Relaxed structures: Mn3TeO8

One point defect at a time was put into Mn3TeO8: O vacancy (site 1 of 3); O vacancy (site 2 of 3). The perfect cell has 36 atoms. Its lattice was held, and the atoms relaxed.

Mn3TeO8 (C2/m), spin-polarized, not the ground state, relaxed in r2SCAN:
{"group": "C2/m", "cell": {"a": 9.298, "b": 5.865, "c": 4.65, "beta": 93.86}, "sites": [["Mn", "2a", 0, 0, 0], ["Mn", "4f", 0.25, 0.25, 0.5], ["O", "4i", 0.1529, 0.5, 0.3032], ["O", "4i", 0.1535, 0, 0.3059], ["O", "8j", 0.092, 0.251, 0.8141], ["Te", "2b", 0, 0.5, 0]]}

Mn3TeO8 (C2/m), spin-polarized, not the ground state, relaxed in PBEsol:
{"group": "C2/m", "cell": {"a": 8.971, "b": 5.983, "c": 4.527, "beta": 90.43}, "sites": [["Mn", "2a", 0, 0, 0], ["Mn", "4f", 0.25, 0.25, 0.5], ["O", "4i", 0.1519, 0.5, 0.6696], ["O", "4i", 0.1586, 0, 0.7034], ["O", "8j", 0.0997, 0.2324, 0.1991], ["Te", "2b", 0, 0.5, 0]]}

A neutral O vacancy (site 1 of 3) in Mn3TeO8 (C2/m), 36-atom cell, spin-polarized, not the ground state, relaxed in r2SCAN:
35
Lattice="-5.9484 -2.9326 3.2801 3.0652 -2.9326 5.5607 -1.4416 5.8653 4.4204" pbc="T T T"
O -2.392 0.002 2.718
O -0.342 -1.467 3.778
O -0.306 1.462 3.769
Te -1.448 -2.922 4.42
Mn -1.457 0.003 4.403
Te -1.418 2.936 4.4
O -2.595 -1.496 5.024
O -4.998 0.026 4.984
O -2.52 1.487 5.016
O -2.479 4.401 5.081
O -0.506 -2.923 6.098
O -0.523 -0.049 6.099
Mn -4.4 1.511 6.059
O -0.488 2.908 6.075
O 2.002 -1.483 6.215
Mn -4.358 -1.394 6.169
O -3.855 -2.974 7.139
Mn 0.051 1.412 7.149
O -6.259 1.483 7.132
Mn 0.096 -4.388 7.193
Mn 0.073 -1.477 7.211
O -3.798 0.116 7.199
O -3.815 2.956 7.152
Mn 0.11 4.317 7.249
O -1.816 -1.468 8.215
O 0.642 2.818 8.225
O -1.784 -4.403 8.264
O 0.688 -0.005 8.292
O -1.793 1.48 8.251
Te -2.88 -2.935 8.866
Mn -2.905 0.023 8.862
O -4.008 -1.487 9.432
O -4.033 1.52 9.467
Mn 1.575 2.926 9.885
O -1.955 0.016 10.546

A neutral O vacancy (site 2 of 3) in Mn3TeO8 (C2/m), 36-atom cell, spin-polarized, not the ground state, relaxed in r2SCAN:
35
Lattice="-5.9484 -2.9326 3.2801 3.0652 -2.9326 5.5607 -1.4416 5.8653 4.4204" pbc="T T T"
Mn 0.002 -0.003 0.042
Mn -2.992 -1.478 1.661
O -2.393 -0.016 2.736
O -0.313 -1.477 3.843
O -0.283 1.453 3.798
Te -1.456 -2.937 4.439
Mn -1.417 0.002 4.427
Te -1.415 2.926 4.431
O -5.081 0.066 4.849
O -2.515 1.446 4.995
O -4.972 -2.939 5.092
O -2.557 -1.47 5.075
O -2.535 4.364 5.054
Mn -4.44 -1.406 6.016
Mn -4.442 1.478 6.015
O -0.545 -2.935 6.15
O -0.445 -0.004 6.122
O -0.527 2.876 6.118
O 1.942 -1.542 6.208
O -3.851 0.032 7.101
O -6.278 1.458 7.128
Mn 0.102 -1.473 7.221
Mn 0.125 1.46 7.213
O -3.812 2.931 7.159
Mn 0.103 4.376 7.23
O -1.772 -1.372 8.169
O -1.753 -4.484 8.251
O 0.738 -0.008 8.288
O -1.803 1.487 8.253
O 0.681 2.921 8.315
Te -2.949 -2.93 8.72
Mn -2.895 -0.007 8.84
O -4.029 -1.381 9.424
O -4.027 1.51 9.523
O -1.943 0.008 10.524
